Relaxed structures: V6CrRu

In V6CrRu, a fraction x of the Ru atoms was replaced by Fe. Every composition used one cell of 16 atoms with 2 of these sites, and the atoms and the lattice relaxed.

V6CrRu (P4/mmm), relaxed in WC (Quantum ESPRESSO):
{"group": "P4/mmm", "cell": {"a": 4.151, "c": 5.887}, "sites": [["Cr", "1b", 0, 0, 0.5], ["Ru", "1c", 0.5, 0.5, 0], ["V", "1a", 0, 0, 0], ["V", "1d", 0.5, 0.5, 0.5], ["V", "4i", 0, 0.5, 0.2543]]}

V6CrRu (P4/mmm), relaxed in OFR2 (VASP):
{"group": "P4/mmm", "cell": {"a": 4.158, "c": 5.895}, "sites": [["Cr", "1b", 0, 0, 0.5], ["Ru", "1c", 0.5, 0.5, 0], ["V", "1a", 0, 0, 0], ["V", "1d", 0.5, 0.5, 0.5], ["V", "4i", 0, 0.5, 0.2543]]}

V12Cr2FeRu (I4/mmm), relaxed in PBEsol (VASP):
{"group": "I4/mmm", "cell": {"a": 5.828, "c": 11.68}, "sites": [["Cr", "4d", 0, 0.5, 0.25], ["Fe", "2a", 0, 0, 0], ["Ru", "2b", 0, 0, 0.5], ["V", "4c", 0, 0.5, 0], ["V", "4e", 0, 0, 0.2492], ["V", "16m", 0.2473, 0.2473, 0.1258]]}

V12Cr2FeRu (I4/mmm), relaxed in WC (Quantum ESPRESSO):
{"group": "I4/mmm", "cell": {"a": 5.835, "c": 11.692}, "sites": [["Cr", "4d", 0, 0.5, 0.25], ["Fe", "2a", 0, 0, 0], ["Ru", "2b", 0, 0, 0.5], ["V", "4c", 0, 0.5, 0], ["V", "4e", 0, 0, 0.2491], ["V", "16m", 0.2473, 0.2473, 0.1258]]}

V12Cr2FeRu (I4/mmm), relaxed in OFR2 (VASP):
{"group": "I4/mmm", "cell": {"a": 5.845, "c": 11.713}, "sites": [["Cr", "4d", 0, 0.5, 0.25], ["Fe", "2a", 0, 0, 0], ["Ru", "2b", 0, 0, 0.5], ["V", "4c", 0, 0.5, 0], ["V", "4e", 0, 0, 0.2493], ["V", "16m", 0.2472, 0.2472, 0.1258]]}

V6CrFe (P4/mmm), relaxed in r2SCAN (VASP):
{"group": "P4/mmm", "cell": {"a": 4.119, "c": 5.855}, "sites": [["Cr", "1b", 0, 0, 0.5], ["Fe", "1c", 0.5, 0.5, 0], ["V", "1a", 0, 0, 0], ["V", "1d", 0.5, 0.5, 0.5], ["V", "4i", 0, 0.5, 0.2484]]}

V6CrFe (P4/mmm), relaxed in PBEsol (VASP):
{"group": "P4/mmm", "cell": {"a": 4.092, "c": 5.806}, "sites": [["Cr", "1b", 0, 0, 0.5], ["Fe", "1c", 0.5, 0.5, 0], ["V", "1a", 0, 0, 0], ["V", "1d", 0.5, 0.5, 0.5], ["V", "4i", 0, 0.5, 0.2489]]}

V6CrFe (P4/mmm), relaxed in WC (Quantum ESPRESSO):
{"group": "P4/mmm", "cell": {"a": 4.097, "c": 5.811}, "sites": [["Cr", "1b", 0, 0, 0.5], ["Fe", "1c", 0.5, 0.5, 0], ["V", "1a", 0, 0, 0], ["V", "1d", 0.5, 0.5, 0.5], ["V", "4i", 0, 0.5, 0.2488]]}

V6CrFe (P4/mmm), relaxed in OFR2 (VASP):
{"group": "P4/mmm", "cell": {"a": 4.102, "c": 5.826}, "sites": [["Cr", "1b", 0, 0, 0.5], ["Fe", "1c", 0.5, 0.5, 0], ["V", "1a", 0, 0, 0], ["V", "1d", 0.5, 0.5, 0.5], ["V", "4i", 0, 0.5, 0.2487]]}
